Relaxed structures: MgHfO3

One point defect at a time was put into MgHfO3: Mg vacancy; Mg-on-Hf antisite; Xe interstitial. The perfect cell has 70 atoms. Its lattice was held, and the atoms relaxed.

MgHfO3 (R-3), relaxed in r2SCAN+D3(BJ)-ATM:
{"group": "R-3", "cell": {"a": 5.292, "c": 14.082}, "sites": [["Hf", "6c", 0, 0, 0.3566], ["Mg", "6c", 0, 0, 0.145], ["O", "18f", 0.0051, 0.7026, 0.2512]]}

A neutral Mg vacancy in MgHfO3 (R-3), 70-atom cell, spin-polarized, relaxed in r2SCAN:
{"group": "R3", "cell": {"a": 14.03, "c": 14.114}, "sites": [["Hf", "3a", 0, 0, 0.357], ["Hf", "3a", 0, 0, 0.6566], ["Hf", "9b", 0.047, 0.8077, 0.0264], ["Hf", "9b", 0.0477, 0.8101, 0.3109], ["Hf", "9b", 0.1395, 0.4279, 0.6443], ["Hf", "9b", 0.1435, 0.4278, 0.3548], ["Mg", "3a", 0, 0, 0.1451], ["Mg", "9b", 0.0485, 0.8123, 0.5233], ["Mg", "9b", 0.0487, 0.8134, 0.8109], ["Mg", "9b", 0.1431, 0.4288, 0.1454], ["Mg", "9b", 0.1436, 0.4282, 0.8554], ["O", "9b", 0.0047, 0.6799, 0.9192], ["O", "9b", 0.0148, 0.3424, 0.7477], ["O", "9b", 0.0352, 0.4704, 0.9158], ["O", "9b", 0.0394, 0.1468, 0.0797], ["O", "9b", 0.0457, 0.1374, 0.7426], ["O", "9b", 0.0528, 0.4913, 0.5862], ["O", "9b", 0.0534, 0.4656, 0.2486], ["O", "9b", 0.0622, 0.1513, 0.4147], ["O", "9b", 0.1278, 0.0868, 0.2516], ["O", "9b", 0.1338, 0.7687, 0.4146], ["O", "9b", 0.137, 0.7465, 0.0829], ["O", "9b", 0.1501, 0.0874, 0.5854], ["O", "9b", 0.1585, 0.7703, 0.7514], ["O", "9b", 0.1671, 0.1248, 0.9168]]}

A neutral Mg vacancy in MgHfO3 (R-3), 70-atom cell, spin-polarized, relaxed in PBEsol:
{"group": "R3", "cell": {"a": 14.025, "c": 14.09}, "sites": [["Hf", "3a", 0, 0, 0.3445], ["Hf", "3a", 0, 0, 0.6429], ["Hf", "9b", 0.0455, 0.2373, 0.0229], ["Hf", "9b", 0.0485, 0.2398, 0.312], ["Hf", "9b", 0.1409, 0.7126, 0.6416], ["Hf", "9b", 0.1435, 0.7141, 0.3558], ["Mg", "3a", 0, 0, 0.8554], ["Mg", "9b", 0.0483, 0.2387, 0.522], ["Mg", "9b", 0.049, 0.2391, 0.8112], ["Mg", "9b", 0.1452, 0.7154, 0.143], ["Mg", "9b", 0.146, 0.714, 0.855], ["O", "9b", 0.006, 0.3243, 0.9185], ["O", "9b", 0.0122, 0.6724, 0.7478], ["O", "9b", 0.0314, 0.5637, 0.9187], ["O", "9b", 0.041, 0.9136, 0.748], ["O", "9b", 0.0429, 0.8755, 0.0823], ["O", "9b", 0.0546, 0.5627, 0.5818], ["O", "9b", 0.0572, 0.5875, 0.251], ["O", "9b", 0.0627, 0.9127, 0.4148], ["O", "9b", 0.1323, 0.3872, 0.0842], ["O", "9b", 0.1363, 0.3679, 0.4169], ["O", "9b", 0.137, 0.0463, 0.2583], ["O", "9b", 0.1479, 0.0399, 0.9197], ["O", "9b", 0.1511, 0.062, 0.5847], ["O", "9b", 0.1586, 0.3868, 0.7474]]}

A neutral Mg vacancy in MgHfO3 (R-3), 70-atom cell, spin-polarized, relaxed in r2SCAN+D3(BJ)-ATM:
{"group": "R3", "cell": {"a": 14.001, "c": 14.082}, "sites": [["Hf", "3a", 0, 0, 0.3572], ["Hf", "3a", 0, 0, 0.6566], ["Hf", "9b", 0.0471, 0.8078, 0.0266], ["Hf", "9b", 0.0476, 0.81, 0.3107], ["Hf", "9b", 0.1396, 0.428, 0.644], ["Hf", "9b", 0.1434, 0.4278, 0.355], ["Mg", "3a", 0, 0, 0.1452], ["Mg", "9b", 0.0485, 0.8123, 0.5233], ["Mg", "9b", 0.0487, 0.8133, 0.811], ["Mg", "9b", 0.1431, 0.4288, 0.1454], ["Mg", "9b", 0.1435, 0.4282, 0.8552], ["O", "9b", 0.0046, 0.6801, 0.9191], ["O", "9b", 0.0148, 0.3427, 0.7478], ["O", "9b", 0.0352, 0.4703, 0.9157], ["O", "9b", 0.0392, 0.1467, 0.0799], ["O", "9b", 0.0457, 0.1373, 0.743], ["O", "9b", 0.0525, 0.4912, 0.5862], ["O", "9b", 0.0535, 0.4658, 0.2485], ["O", "9b", 0.0623, 0.1515, 0.4147], ["O", "9b", 0.1278, 0.0867, 0.2515], ["O", "9b", 0.1336, 0.7684, 0.4147], ["O", "9b", 0.1371, 0.7466, 0.083], ["O", "9b", 0.1501, 0.0874, 0.5852], ["O", "9b", 0.1585, 0.7704, 0.7513], ["O", "9b", 0.166, 0.1241, 0.9168]]}

A neutral Mg-on-Hf antisite in MgHfO3 (R-3), 70-atom cell, spin-polarized, relaxed in r2SCAN:
{"group": "R3", "cell": {"a": 14.03, "c": 14.114}, "sites": [["Hf", "3a", 0, 0, 0.3579], ["Hf", "9b", 0.0475, 0.8091, 0.0229], ["Hf", "9b", 0.0504, 0.8105, 0.3097], ["Hf", "9b", 0.1421, 0.4281, 0.6437], ["Hf", "9b", 0.1468, 0.4366, 0.3559], ["Mg", "3a", 0, 0, 0.1455], ["Mg", "3a", 0, 0, 0.6502], ["Mg", "3a", 0, 0, 0.8502], ["Mg", "9b", 0.0469, 0.8082, 0.812], ["Mg", "9b", 0.0478, 0.8114, 0.5213], ["Mg", "9b", 0.1389, 0.4245, 0.1431], ["Mg", "9b", 0.144, 0.4286, 0.8554], ["O", "9b", 0.0061, 0.6801, 0.9178], ["O", "9b", 0.0153, 0.339, 0.7475], ["O", "9b", 0.0326, 0.467, 0.9166], ["O", "9b", 0.0398, 0.1503, 0.0821], ["O", "9b", 0.0467, 0.1311, 0.7506], ["O", "9b", 0.0537, 0.4908, 0.5855], ["O", "9b", 0.0564, 0.47, 0.2499], ["O", "9b", 0.0609, 0.1514, 0.4161], ["O", "9b", 0.1276, 0.088, 0.2523], ["O", "9b", 0.136, 0.7463, 0.0818], ["O", "9b", 0.1368, 0.7693, 0.4141], ["O", "9b", 0.1498, 0.0905, 0.5863], ["O", "9b", 0.1505, 0.1103, 0.9185], ["O", "9b", 0.1575, 0.7694, 0.749]]}

A neutral Mg-on-Hf antisite in MgHfO3 (R-3), 70-atom cell, spin-polarized, relaxed in PBEsol:
{"group": "R3", "cell": {"a": 14.025, "c": 14.09}, "sites": [["Hf", "3a", 0, 0, 0.6424], ["Hf", "9b", 0.0444, 0.2299, 0.3114], ["Hf", "9b", 0.0475, 0.2391, 0.0228], ["Hf", "9b", 0.1427, 0.714, 0.6438], ["Hf", "9b", 0.1436, 0.7167, 0.3566], ["Mg", "3a", 0, 0, 0.1498], ["Mg", "3a", 0, 0, 0.3526], ["Mg", "3a", 0, 0, 0.8549], ["Mg", "9b", 0.0475, 0.2408, 0.5232], ["Mg", "9b", 0.0486, 0.2382, 0.811], ["Mg", "9b", 0.1411, 0.7134, 0.8549], ["Mg", "9b", 0.1448, 0.7134, 0.1442], ["O", "9b", 0.0057, 0.3484, 0.5862], ["O", "9b", 0.0139, 0.673, 0.7486], ["O", "9b", 0.0334, 0.5637, 0.9189], ["O", "9b", 0.0395, 0.9121, 0.7477], ["O", "9b", 0.0403, 0.8897, 0.0813], ["O", "9b", 0.0551, 0.5639, 0.5842], ["O", "9b", 0.056, 0.587, 0.2518], ["O", "9b", 0.062, 0.9107, 0.4146], ["O", "9b", 0.131, 0.0466, 0.2494], ["O", "9b", 0.1338, 0.366, 0.4163], ["O", "9b", 0.1366, 0.3893, 0.0833], ["O", "9b", 0.1505, 0.0397, 0.9178], ["O", "9b", 0.1514, 0.0618, 0.5843], ["O", "9b", 0.1579, 0.3874, 0.7479]]}

A neutral Mg-on-Hf antisite in MgHfO3 (R-3), 70-atom cell, spin-polarized, relaxed in r2SCAN+D3(BJ)-ATM:
{"group": "R3", "cell": {"a": 14.001, "c": 14.082}, "sites": [["Hf", "3a", 0, 0, 0.3581], ["Hf", "9b", 0.0475, 0.8091, 0.0231], ["Hf", "9b", 0.0504, 0.8105, 0.3095], ["Hf", "9b", 0.1421, 0.428, 0.6435], ["Hf", "9b", 0.1468, 0.4367, 0.356], ["Mg", "3a", 0, 0, 0.1456], ["Mg", "3a", 0, 0, 0.6503], ["Mg", "3a", 0, 0, 0.8502], ["Mg", "9b", 0.0468, 0.8081, 0.8121], ["Mg", "9b", 0.0477, 0.8114, 0.5212], ["Mg", "9b", 0.139, 0.4246, 0.1433], ["Mg", "9b", 0.1439, 0.4285, 0.8553], ["O", "9b", 0.0059, 0.68, 0.9177], ["O", "9b", 0.0153, 0.3391, 0.7477], ["O", "9b", 0.0325, 0.4668, 0.9166], ["O", "9b", 0.0397, 0.1501, 0.0822], ["O", "9b", 0.0469, 0.1311, 0.7506], ["O", "9b", 0.0535, 0.4908, 0.5854], ["O", "9b", 0.0565, 0.4702, 0.2498], ["O", "9b", 0.0609, 0.1516, 0.4162], ["O", "9b", 0.1276, 0.0878, 0.2522], ["O", "9b", 0.1362, 0.7463, 0.0819], ["O", "9b", 0.1367, 0.7691, 0.4142], ["O", "9b", 0.1497, 0.0904, 0.5861], ["O", "9b", 0.1503, 0.1102, 0.9184], ["O", "9b", 0.1575, 0.7696, 0.7491]]}

A neutral Xe interstitial in MgHfO3 (R-3), 70-atom cell, relaxed in r2SCAN:
71
Lattice="-5.303 -6.1234 -4.7047 7.9545 -1.5308 -4.7047 2.6515 -7.6542 4.7047" pbc="T T T"
Mg 2.649 -7.679 -7.491
Mg 2.771 -10.684 -6.752
Mg -0.007 -6.196 -6.798
O 2.791 -6.227 -6.152
O 3.772 -12.261 -5.874
O 3.492 -8.951 -5.939
O 0.894 -7.847 -5.938
O -1.87 -6.295 -5.906
Hf -0.163 -9.381 -5.282
Hf 2.339 -4.586 -5.181
Hf 5.278 -9.257 -4.98
Hf 2.466 -7.777 -4.481
Xe 4.811 -5.839 -4.547
Hf 5.36 -12.331 -4.39
Hf -2.595 -7.616 -4.307
Hf 5.274 -2.971 -4.292
O 4.209 -13.843 -3.695
O -0.984 -4.666 -3.673
O -0.829 -10.593 -3.57
O 1.5 -9.225 -3.601
O -0.764 -7.831 -3.602
O 1.93 -5.964 -3.585
O -3.42 -5.896 -3.585
O 1.769 -3.259 -3.57
O 7.174 -3.235 -3.622
O 1.867 -12.464 -3.472
O 4.584 -10.748 -3.481
O 6.864 -9.129 -3.519
O 4.218 -8.218 -3.498
O 7.358 -6.025 -3.451
Mg -2.668 -10.707 -2.675
Mg 2.637 -10.691 -2.7
Mg 0.074 -6.168 -2.694
Mg 7.948 -10.697 -2.644
O 4.672 -3.97 -2.618
Mg 2.596 -1.567 -2.61
Mg -2.405 -4.598 -2.348
Mg 5.608 -6.006 -2.199
Mg -0.02 -9.165 -2.147
Mg 5.282 -9.227 -2.013
Mg 2.638 -4.573 -2.033
O -1.572 -2.819 -1.42
O -1.804 -12.108 -1.239
O 3.239 -12.05 -1.216
O 1.015 -10.683 -1.179
O 8.676 -9.299 -1.17
O 0.882 -7.484 -1.22
O -1.564 -6.262 -1.197
O 0.765 -4.753 -1.178
O 6.364 -10.835 -1.073
O -1.869 -9.361 -1.137
O 3.428 -9.37 -1.107
O 6.054 -7.555 -1.077
O 3.812 -6.091 -1.108
O 1.042 -1.455 -1.142
O 3.183 -2.886 -1.027
O 6.381 -4.861 -0.879
Hf 0.023 -12.269 -0.455
Hf 2.704 -7.62 -0.381
Hf 7.958 -7.604 -0.375
Hf 0.099 -3.003 -0.354
Hf 0.038 -6.147 0.291
Hf 2.545 -10.627 0.354
Hf 5.327 -6.169 0.53
O -0.727 -10.893 1.11
O 7.112 -8.991 1.125
O 1.818 -8.942 1.1
O 1.871 -6.28 1.106
O 4.218 -7.691 1.18
O 1.628 -2.97 1.225
Mg 2.606 -7.657 2.634
